Tetragonal PdCuGa4 from first principles

PdCuGa4 was modelled from PtCuGa4 (P4/mmm) by replacing Pt by Pd.

The geometry is from r2SCAN (our DFT code, 500 eV cutoff) under symmetry constraints. Values from PBEsol (our DFT code) follow a separate relaxation.

Computing times, on virtual CPUs of a shared AMD EPYC server
Method | k-points | One run
r2SCAN (our DFT code) | 10×10×7 | 46 s on 1 CPU
PBEsol (our DFT code) | 10×10×7 | 35 s on 1 CPU
HSE06 (our DFT code) | 8×8×6 | 47 s on 6 CPUs
One run is the wall time to compute the 6-atom cell from scratch, at fixed geometry with those k-points, plus any analysis of its bands, orbitals and charges, which differs between methods.

The plasma energy is the unscreened one, from the bands' slopes on the Fermi surface, which was sampled on a fine grid of its own, and not on the k-mesh. It is not the plasmon's energy, which is shifted by transitions between bands. Among metals that have been measured, Drude fits to optical data mostly come within 10% of such values for simple and noble metals. They are up to about 40% lower for transition metals and their compounds, and lower still for strongly correlated ones. The mean over directions is a root mean square. The resistivity is only the part that phonons cause in a perfect, ordered crystal, by the Boltzmann equation with harmonic phonons and no thermal expansion. In tests, half of 74 compounds measured 1.1 to 2 times r2SCAN's value, or 1.2 to 2.1 times PBEsol's, in part from their defects. A quarter measured more, carbides often several times as much, and a few about a third less than was computed. The mean over directions is the inverse of the mean conductivity, and is near a polycrystal's value.

Property | r2SCAN | PBEsol
Formation energy (eV/atom) | −0.277 | −0.288
Volume per atom (Å³) | 16.58 | 16.43
Resistivity from phonons at 300 K (mean over directions), in μΩ cm | 10.4 | 9.8
Drude plasma energy (mean over directions), in eV | 7.83 | 7.75

It has no band gap in r2SCAN, and the states at the Fermi level are mainly Ga p. It has none in HSE06 either. In GPAW, PBEsol gives a Drude plasma energy (mean over directions) of 3.78 eV (while in our DFT code it gives 7.75 eV).

At 0 K, r2SCAN finds no imaginary vibration in a supercell of 108 atoms.

The crystal is tetragonal (P4/mmm). Its primitive cell in extended XYZ format, in Å:
6
Lattice="4.1328 0 0 0 4.1328 0 0 0 5.8226" pbc="T T T"
Cu 2.066 2.066 2.911
Ga 0 2.066 1.512
Ga 0 2.066 4.311
Ga 2.066 0 1.512
Ga 2.066 0 4.311
Pd 0 0 0